Relaxed structures from a DFT study of Ti on Ga's site in Ga2O3 (R-3c)

They can include metastable forms, forms that only their symmetry keeps from distorting, and reference structures, such as a clean host or a free molecule. Many lattices were held, and may come from another functional.

A supercell with the defect (31 Ga, 48 O and 1 Ti atoms, charge +1), relaxed in r2SCAN:
80
Lattice="-4.9964 -8.6539 0 -9.9927 0 0 -4.9964 -2.8846 -8.9768" pbc="T T T"
Ga -14.988 -8.653 -8.678
Ga -10.011 -8.635 -8.705
Ga -7.5 -4.35 -8.705
Ga -12.465 -4.319 -8.706
O -13.989 -10.099 -7.855
O -16.739 -8.792 -7.855
O -11.74 -8.792 -7.851
O -14.236 -7.062 -7.855
O -9.242 -7.084 -7.858
O -11.508 -5.761 -7.86
O -6.497 -5.77 -7.852
O -9.226 -4.458 -7.858
O -11.739 -2.739 -7.851
O -9.061 -10.12 -7.848
O -14.223 -4.398 -7.847
O -6.689 -2.783 -7.849
Ga -12.487 -7.199 -7.031
Ga -7.506 -7.213 -7.032
Ga -9.983 -2.892 -7.032
Ti -4.994 -2.885 -7.023
Ga -17.444 -10.088 -6.418
Ga -12.516 -10.063 -6.418
Ga -15.004 -5.809 -6.417
Ga -9.992 -5.769 -6.435
O -15.722 -10.23 -5.607
O -10.76 -10.236 -5.605
O -13.259 -8.504 -5.607
O -8.261 -8.539 -5.622
O -15.985 -7.231 -5.606
O -10.979 -7.211 -5.615
O -13.255 -5.886 -5.621
O -8.248 -5.904 -5.616
O -10.749 -4.194 -5.616
O -5.741 -4.202 -5.607
O -13.476 -2.871 -5.606
O -8.46 -2.885 -5.621
Ga -14.988 -8.654 -4.765
Ga -9.993 -8.647 -4.779
Ga -12.484 -4.329 -4.779
Ga -7.499 -4.331 -4.779
Ga -12.491 -7.209 -4.192
Ga -7.495 -7.212 -4.192
Ga -9.99 -2.884 -4.192
Ga -4.996 -2.883 -4.141
O -11.503 -8.652 -3.372
O -6.511 -8.655 -3.364
O -14.231 -7.338 -3.363
O -9.23 -7.341 -3.367
O -11.737 -5.638 -3.367
O -6.74 -5.634 -3.372
O -9.009 -4.322 -3.368
O -4.013 -4.331 -3.365
O -11.732 -3.017 -3.371
O -6.74 -3.011 -3.363
O -9.233 -1.309 -3.363
O -4.233 -1.308 -3.363
Ga -9.992 -5.769 -2.546
Ga -5.004 -5.774 -2.547
Ga -7.495 -1.432 -2.547
Ga -2.488 -1.446 -2.547
Ga -9.981 -8.655 -1.951
Ga -12.496 -4.336 -1.95
Ga -14.988 -8.653 -1.945
Ga -7.498 -4.317 -1.95
O -13.243 -8.774 -1.119
O -8.239 -8.787 -1.112
O -10.733 -7.085 -1.123
O -5.766 -7.085 -1.119
O -13.48 -5.779 -1.111
O -8.484 -5.753 -1.122
O -10.759 -4.473 -1.123
O -5.756 -4.456 -1.128
O -3.256 -2.761 -1.127
O -8.258 -2.744 -1.113
O -10.967 -1.45 -1.117
O -5.974 -1.44 -1.126
Ga -12.464 -7.205 -0.316
Ga -7.512 -7.193 -0.316
Ga -10 -2.91 -0.317
Ga -4.996 -2.885 -0.296

A supercell with the defect (63 Ga, 96 O and 1 Ti atoms, charge +1), relaxed in r2SCAN:
160
Lattice="9.9927 -5.7693 -4.4884 0 11.5386 -4.4884 9.9927 5.7693 4.4884" pbc="T T T"
O 10.757 4.257 -7.848
O 8.301 5.864 -7.848
O 10.921 7.187 -7.848
Ti 9.993 5.769 -7.021
Ga 9.98 2.846 -6.418
Ga 7.468 7.242 -6.419
Ga 12.53 7.22 -6.418
O 11.728 0.134 -5.613
O 9.002 1.429 -5.605
O 6.745 2.759 -5.613
O 11.724 2.767 -5.62
O 9.247 4.454 -5.607
O 14.224 4.462 -5.613
O 6.527 5.771 -5.62
O 11.505 5.781 -5.606
O 4.245 7.084 -5.613
O 9.226 7.073 -5.607
O 14.247 7.082 -5.605
O 6.729 8.798 -5.605
O 11.727 8.77 -5.62
O 9.009 10.087 -5.613
O 14.005 10.09 -5.613
Ga 9.994 -0.004 -4.777
Ga 7.488 4.326 -4.77
Ga 12.495 4.322 -4.77
Ga 4.993 8.655 -4.776
Ga 9.995 8.66 -4.77
Ga 14.992 8.656 -4.776
Ga 9.974 -2.867 -4.219
Ga 7.492 1.44 -4.19
Ga 12.49 1.438 -4.191
Ga 4.993 5.772 -4.191
Ga 14.992 5.768 -4.19
Ga 2.523 10.104 -4.219
Ga 7.494 10.1 -4.19
Ga 12.496 10.098 -4.191
Ga 17.481 10.071 -4.22
Ga 9.993 5.769 -4.138
O 8.246 -3.03 -3.363
O 13.234 -3.027 -3.368
O 5.755 -1.314 -3.367
O 10.746 -1.322 -3.368
O 8.479 -0.003 -3.366
O 13.472 -0.004 -3.366
O 5.754 1.315 -3.369
O 10.751 1.309 -3.367
O 15.745 1.309 -3.362
O 3.254 3.018 -3.362
O 8.254 3.016 -3.369
O 13.244 3.012 -3.367
O 5.98 4.332 -3.367
O 10.976 4.323 -3.365
O 15.971 4.326 -3.369
O 3.254 5.643 -3.366
O 8.249 5.642 -3.365
O 13.247 5.64 -3.369
O 5.751 7.343 -3.367
O 10.754 7.344 -3.365
O 15.749 7.344 -3.366
O 0.755 7.361 -3.368
O 3.475 8.662 -3.368
O 8.478 8.652 -3.369
O 13.477 8.656 -3.367
O 18.487 8.656 -3.363
O 5.751 9.967 -3.366
O 10.755 9.963 -3.367
O 15.758 9.968 -3.368
O 3.246 11.682 -3.363
O 8.254 11.668 -3.369
O 13.253 11.669 -3.366
O 10.979 12.981 -3.362
O 15.99 12.974 -3.368
Ga 7.495 -1.437 -2.54
Ga 12.487 -1.442 -2.54
Ga 4.998 2.888 -2.542
Ga 9.991 2.876 -2.534
Ga 14.985 2.884 -2.542
Ga 2.501 7.215 -2.54
Ga 7.488 7.217 -2.534
Ga 12.499 7.214 -2.534
Ga 17.483 7.209 -2.54
Ga 5.001 11.536 -2.54
Ga 9.995 11.535 -2.542
Ga 14.991 11.535 -2.54
Ga 5.005 0.001 -1.957
Ga 17.483 4.334 -1.957
Ga 7.491 12.974 -1.957
Ga 9.991 -0.004 -1.944
Ga 14.989 -0.003 -1.948
Ga 2.495 4.329 -1.948
Ga 7.494 4.327 -1.94
Ga 12.491 4.327 -1.94
Ga 4.994 8.658 -1.944
Ga 9.993 8.654 -1.94
Ga 14.994 8.655 -1.944
Ga 12.494 12.982 -1.948
O 4.014 -1.438 -1.124
O 1.742 -0.118 -1.118
O 6.74 -0.128 -1.124
O 11.733 -0.137 -1.122
O 16.739 -0.132 -1.113
O 4.251 1.573 -1.126
O 9.237 1.57 -1.123
O 14.235 1.57 -1.117
O 19.217 1.567 -1.118
O 1.509 2.878 -1.112
O 6.512 2.887 -1.121
O 11.509 2.882 -1.12
O 16.497 2.895 -1.126
O 4.235 4.195 -1.117
O 9.237 4.197 -1.123
O 14.229 4.196 -1.121
O 19.224 4.196 -1.124
O 6.734 5.9 -1.12
O 11.732 5.901 -1.123
O 16.727 5.901 -1.124
O 4.007 7.216 -1.122
O 9.009 7.21 -1.122
O 14.007 7.214 -1.122
O 6.734 8.523 -1.122
O 11.735 8.526 -1.12
O 9.237 10.225 -1.121
O 14.238 10.23 -1.122
O 6.511 11.535 -1.124
O 11.509 11.543 -1.117
O 9.229 12.839 -1.126
O 6.74 14.55 -1.124
O 11.73 14.562 -1.112
O 9.019 15.859 -1.118
Ga 2.524 1.45 -0.318
Ga 7.496 1.443 -0.299
Ga 12.492 1.438 -0.295
Ga 17.468 1.461 -0.318
Ga 4.992 5.771 -0.296
Ga 9.993 5.769 -0.296
Ga 14.988 5.77 -0.299
Ga 7.495 10.095 -0.299
Ga 12.494 10.099 -0.296
Ga 9.986 14.397 -0.318
Ga 4.999 2.887 0.296
Ga 9.996 2.883 0.296
Ga 14.986 2.886 0.296
Ga 7.491 7.21 0.296
Ga 12.491 7.216 0.296
Ga 9.993 11.535 0.296
O 5.977 1.442 1.122
O 8.255 2.752 1.121
O 13.251 2.754 1.128
O 5.753 4.456 1.127
O 10.752 4.458 1.125
O 8.478 5.768 1.125
O 13.475 5.773 1.121
O 10.75 7.082 1.125
O 8.249 8.783 1.121
O 10.976 10.098 1.127
O 8.254 11.41 1.122
Ga 7.497 4.323 1.936
Ga 12.494 4.331 1.936
Ga 9.988 8.654 1.936
Ga 9.993 5.769 2.534

A supercell with the defect (31 Ga, 48 O and 1 Ti atoms, charge +1), relaxed in HSE06:
80
Lattice="-4.9859 -8.6358 0 -9.9717 0 0 -4.9859 -2.8786 -8.9693" pbc="T T T"
Ga -14.957 -8.635 -8.666
Ga -9.991 -8.618 -8.693
Ga -12.439 -4.31 -8.694
Ga -7.484 -4.342 -8.693
O -9.222 -7.073 -7.851
O -11.487 -5.749 -7.852
O -9.205 -4.447 -7.85
O -13.961 -10.078 -7.847
O -9.05 -10.103 -7.837
O -16.704 -8.773 -7.848
O -11.716 -8.771 -7.844
O -14.206 -7.049 -7.848
O -6.486 -5.759 -7.844
O -14.194 -4.382 -7.836
O -6.669 -2.782 -7.837
O -11.712 -2.735 -7.843
Ga -12.461 -7.183 -7.028
Ga -7.491 -7.199 -7.029
Ga -9.962 -2.887 -7.029
Ti -4.985 -2.88 -7.019
Ga -17.408 -10.068 -6.406
Ga -12.491 -10.042 -6.406
Ga -14.973 -5.798 -6.405
Ga -9.972 -5.757 -6.424
O -15.691 -10.207 -5.6
O -10.737 -10.214 -5.602
O -13.233 -8.489 -5.6
O -8.245 -8.524 -5.616
O -15.949 -7.216 -5.599
O -10.954 -7.197 -5.609
O -13.229 -5.873 -5.615
O -8.232 -5.89 -5.61
O -10.729 -4.188 -5.61
O -5.731 -4.193 -5.604
O -13.448 -2.867 -5.603
O -8.441 -2.879 -5.615
Ga -14.957 -8.637 -4.762
Ga -9.972 -8.629 -4.78
Ga -12.459 -4.321 -4.779
Ga -7.484 -4.322 -4.779
Ga -12.465 -7.195 -4.183
Ga -7.48 -7.197 -4.183
Ga -9.97 -2.879 -4.183
Ga -4.986 -2.878 -4.13
O -11.481 -8.635 -3.369
O -6.5 -8.637 -3.359
O -14.2 -7.321 -3.358
O -9.21 -7.325 -3.363
O -11.712 -5.629 -3.363
O -6.725 -5.624 -3.369
O -8.993 -4.313 -3.364
O -4.008 -4.322 -3.36
O -11.708 -3.009 -3.368
O -6.725 -3.003 -3.359
O -9.214 -1.309 -3.358
O -4.223 -1.309 -3.359
Ga -9.971 -5.757 -2.548
Ga -4.995 -5.763 -2.548
Ga -7.48 -1.429 -2.548
Ga -2.483 -1.444 -2.548
Ga -14.957 -8.636 -1.937
Ga -9.96 -8.638 -1.944
Ga -12.472 -4.328 -1.943
Ga -7.483 -4.307 -1.943
O -13.216 -8.754 -1.116
O -8.223 -8.767 -1.108
O -10.711 -7.073 -1.121
O -5.756 -7.073 -1.116
O -13.451 -5.769 -1.108
O -8.464 -5.741 -1.12
O -10.739 -4.463 -1.121
O -5.746 -4.445 -1.125
O -3.251 -2.758 -1.124
O -8.243 -2.741 -1.109
O -10.942 -1.448 -1.115
O -5.96 -1.438 -1.124
Ga -12.437 -7.191 -0.32
Ga -7.497 -7.176 -0.319
Ga -9.981 -2.906 -0.32
Ga -4.986 -2.879 -0.298

A supercell with the defect (31 Ga, 48 O and 1 Ti atoms, charge +1), relaxed in PBEsol:
80
Lattice="-5.0039 -8.667 0 -10.0078 0 0 -5.0039 -2.889 -8.9679" pbc="T T T"
Ga -15.011 -8.666 -8.659
Ga -10.027 -8.65 -8.688
Ga -7.511 -4.357 -8.687
Ga -12.484 -4.325 -8.688
O -11.524 -5.77 -7.851
O -14.006 -10.114 -7.846
O -9.079 -10.141 -7.84
O -16.766 -8.809 -7.846
O -11.76 -8.807 -7.841
O -14.261 -7.07 -7.846
O -9.259 -7.094 -7.849
O -6.505 -5.779 -7.843
O -9.24 -4.466 -7.849
O -14.247 -4.4 -7.837
O -6.694 -2.787 -7.839
O -11.759 -2.741 -7.841
Ga -12.507 -7.209 -7.031
Ga -7.518 -7.226 -7.032
Ga -9.998 -2.897 -7.032
Ti -5.002 -2.89 -7.023
Ga -17.473 -10.108 -6.4
Ga -12.532 -10.078 -6.4
Ga -15.029 -5.816 -6.399
Ga -10.008 -5.778 -6.418
O -10.774 -10.255 -5.598
O -15.744 -10.249 -5.6
O -8.274 -8.553 -5.617
O -13.279 -8.516 -5.6
O -16.012 -7.242 -5.599
O -10.999 -7.222 -5.607
O -13.275 -5.897 -5.616
O -8.259 -5.917 -5.609
O -10.765 -4.199 -5.609
O -5.75 -4.206 -5.601
O -13.501 -2.877 -5.599
O -8.474 -2.89 -5.616
Ga -15.011 -8.668 -4.766
Ga -10.009 -8.662 -4.782
Ga -12.505 -4.336 -4.781
Ga -7.51 -4.338 -4.782
Ga -12.51 -7.22 -4.178
Ga -7.507 -7.224 -4.178
Ga -10.005 -2.889 -4.178
Ga -5.004 -2.888 -4.13
O -11.519 -8.666 -3.368
O -6.52 -8.669 -3.359
O -14.254 -7.351 -3.358
O -9.246 -7.355 -3.363
O -11.757 -5.645 -3.362
O -6.753 -5.641 -3.367
O -9.021 -4.329 -3.364
O -4.018 -4.338 -3.36
O -11.751 -3.024 -3.366
O -6.751 -3.017 -3.358
O -9.25 -1.309 -3.358
O -4.241 -1.309 -3.358
Ga -10.008 -5.778 -2.551
Ga -5.013 -5.783 -2.552
Ga -7.507 -1.434 -2.552
Ga -2.492 -1.45 -2.552
Ga -15.011 -8.667 -1.932
Ga -9.996 -8.669 -1.939
Ga -12.517 -4.343 -1.939
Ga -7.51 -4.323 -1.939
O -13.261 -8.789 -1.117
O -8.25 -8.803 -1.109
O -10.748 -7.095 -1.121
O -5.776 -7.095 -1.117
O -13.504 -5.79 -1.107
O -8.5 -5.761 -1.119
O -10.775 -4.484 -1.121
O -5.764 -4.466 -1.126
O -3.26 -2.764 -1.124
O -8.271 -2.747 -1.11
O -10.985 -1.454 -1.114
O -5.986 -1.443 -1.123
Ga -12.482 -7.216 -0.322
Ga -7.525 -7.203 -0.322
Ga -10.017 -2.917 -0.323
Ga -5.004 -2.89 -0.302
